Relaxed structures: IrPtGeSi

Biaxial strain was applied to IrPtGeSi in the (001) plane. Positive strain is tensile. Indices refer to the conventional cell of the ordered crystal (Pm). The atoms and the rest of the lattice relaxed, so that the only stress is the imposed one.

IrPtGeSi (Pm), relaxed in PBE (GPAW):
{"group": "Pm", "cell": {"a": 5.527, "b": 3.634, "c": 6.221, "beta": 90.15}, "sites": [["Ge", "1a", 0.1823, 0, 0.4166], ["Ge", "1b", 0.8119, 0.5, 0.5812], ["Ir", "1a", 0.4955, 0, 0.7165], ["Ir", "1b", 0.9999, 0.5, 0.1894], ["Pt", "1a", 0.0007, 0, 0.8107], ["Pt", "1b", 0.5018, 0.5, 0.2882], ["Si", "1a", 0.6894, 0, 0.0792], ["Si", "1b", 0.3185, 0.5, 0.9182]]}

IrPtGeSi (Pm), +1.2% biaxial strain in the (001) plane, relaxed in PBE (GPAW):
{"group": "Pm", "cell": {"a": 5.593, "b": 3.678, "c": 6.149, "beta": 90.04}, "sites": [["Ge", "1a", 0.1821, 0, 0.5861], ["Ge", "1b", 0.8126, 0.5, 0.4165], ["Ir", "1a", 0.4945, 0, 0.2844], ["Ir", "1b", 0.0008, 0.5, 0.8106], ["Pt", "1a", 0, 0, 0.189], ["Pt", "1b", 0.5027, 0.5, 0.7106], ["Si", "1a", 0.6884, 0, 0.9193], ["Si", "1b", 0.3188, 0.5, 0.0835]]}

IrPtGeSi (Pm), +2.4% biaxial strain in the (001) plane, relaxed in PBE (GPAW):
{"group": "Pm", "cell": {"a": 5.66, "b": 3.722, "c": 6.078, "beta": 90.23}, "sites": [["Ge", "1a", 0.182, 0, 0.5888], ["Ge", "1b", 0.8133, 0.5, 0.4142], ["Ir", "1a", 0.4931, 0, 0.2852], ["Ir", "1b", 0.0021, 0.5, 0.8107], ["Pt", "1a", 0.999, 0, 0.1886], ["Pt", "1b", 0.5041, 0.5, 0.7094], ["Si", "1a", 0.6871, 0, 0.9179], ["Si", "1b", 0.3193, 0.5, 0.0852]]}

IrPtGeSi (Pm), +3.6% biaxial strain in the (001) plane, relaxed in PBE (GPAW):
{"group": "Pm", "cell": {"a": 5.726, "b": 3.765, "c": 6.007, "beta": 90.4}, "sites": [["Ge", "1a", 0.1818, 0, 0.5915], ["Ge", "1b", 0.8141, 0.5, 0.4118], ["Ir", "1a", 0.4913, 0, 0.2863], ["Ir", "1b", 0.0039, 0.5, 0.8107], ["Pt", "1a", 0.9975, 0, 0.1879], ["Pt", "1b", 0.506, 0.5, 0.7084], ["Si", "1a", 0.6853, 0, 0.9166], ["Si", "1b", 0.32, 0.5, 0.0868]]}

IrPtGeSi (Pm), +3.6% biaxial strain in the (001) plane, other dimensions held, relaxed in PBE (GPAW):
{"group": "Pm", "cell": {"a": 5.726, "b": 3.765, "c": 6.221, "beta": 90.15}, "sites": [["Ge", "1a", 0.1847, 0, 0.4116], ["Ge", "1b", 0.8109, 0.5, 0.5848], ["Ir", "1a", 0.4873, 0, 0.721], ["Ir", "1b", 0.0072, 0.5, 0.1902], ["Pt", "1a", 0.9935, 0, 0.8099], ["Pt", "1b", 0.5096, 0.5, 0.2856], ["Si", "1a", 0.6907, 0, 0.0808], ["Si", "1b", 0.316, 0.5, 0.9161]]}
